Computed properties of Ga5AlAs6 (C222)

Ga5AlAs6 was derived from Ga5AlSb6 (C222; itself made from GaSb by substitution) by replacing Sb by As.

Structure relaxed by PBE in the program VASP. Relaxed separately: the machine-learned potential PET-OMat-S.

Computing times, on virtual CPUs of a shared server
Method | k-points | One run
PBE (VASP) | 5×5×4 | 2.5 min on 6 CPUs
PET-OMat-S | n/a | under 1 s on 1 CPU
One run is the wall time to compute the 12-atom cell from scratch, at fixed geometry with those k-points, plus any analysis of its bands, orbitals and charges, which differs between methods.

Band gap (eV): PBE gives 0.41
Formation energy (eV/atom): PBE gives −0.371, PET-OMat-S gives −0.356
Volume per atom (Å³): PBE gives 23.71, PET-OMat-S gives 23.77
Bulk modulus (GPa): PET-OMat-S gives 60
Harmonic-mean electron mass (m_e): PBE gives 0.027
Harmonic-mean hole mass (m_e): PBE gives 0.07

In PBE the gap is direct; the valence edge is mainly As p; the conduction edge is mainly Ga s and As s.

At 0 K, PET-OMat-S finds no imaginary vibration in a supercell of 24 atoms.

data_Ga5AlAs6
_symmetry_space_group_name_H-M 'C222'
_symmetry_Int_Tables_number 21
_cell_length_a 5.745
_cell_length_b 17.238
_cell_length_c 5.746
_cell_angle_alpha 90
_cell_angle_beta 90
_cell_angle_gamma 90
loop_
_atom_site_label
_atom_site_fract_x
_atom_site_fract_y
_atom_site_fract_z
Al1 0 0.5 0
Ga1 0 0.1666 0
Ga2 0 0.3334 0.5
Ga3 0 0 0.5
As1 0.2507 0.0831 0.2493
As2 0.25 0.75 0.2499

Al has 4 As at 2.48 Å; Ga has 4 As at 2.49 Å.